Relaxed structures: TaMo5

Films of TaMo5 with (010) faces were cut to different thicknesses. Each has the bulk's composition, and bare surfaces. Indices refer to the conventional cell of the ordered crystal (Cmmm). On the cubic axes of the simpler crystal in which Mo and Ta aren't told apart, (010) is of the type {110}. The in-plane lattice was held at the bulk's, and all atoms relaxed.

The (010) surface of TaMo5 (Cmmm), 6.7 Å film, relaxed in PBE (GPAW):
6
Lattice="3.1837 0 0 0 4.5051 0 0 0 17.5712" pbc="T T F"
Mo 1.592 1.126 6.542
Mo 0 3.379 6.639
Ta 0 1.126 8.786
Mo 1.592 3.379 8.786
Mo 0 3.379 10.932
Mo 1.592 1.126 11.03

The (010) surface of TaMo5 (Cmmm), 13.5 Å film, relaxed in PBE (GPAW):
12
Lattice="3.1837 0 0 0 4.5051 0 0 0 24.3196" pbc="T T F"
Mo 1.592 1.126 6.544
Mo 0 3.379 6.65
Ta 0 1.126 8.78
Mo 1.592 3.379 8.772
Mo 0 3.379 11.042
Mo 1.592 1.126 11.066
Mo 0 1.126 13.278
Mo 1.592 3.379 13.254
Mo 1.592 1.126 15.548
Ta 0 3.379 15.539
Mo 0 1.126 17.669
Mo 1.592 3.379 17.776

The (010) surface of TaMo5 (Cmmm), 20.2 Å film, relaxed in PBE (GPAW):
18
Lattice="3.1837 0 0 0 4.5051 0 0 0 31.068" pbc="T T F"
Mo 1.592 1.126 6.536
Mo 0 3.379 6.647
Ta 0 1.126 8.782
Mo 1.592 3.379 8.767
Mo 0 3.379 11.042
Mo 1.592 1.126 11.06
Mo 1.592 3.379 13.242
Mo 0 1.126 13.278
Mo 1.592 1.126 15.534
Ta 0 3.379 15.534
Mo 0 1.126 17.79
Mo 1.592 3.379 17.826
Mo 1.592 1.126 20.008
Mo 0 3.379 20.026
Ta 0 1.126 22.286
Mo 1.592 3.379 22.301
Mo 0 3.379 24.421
Mo 1.592 1.126 24.532
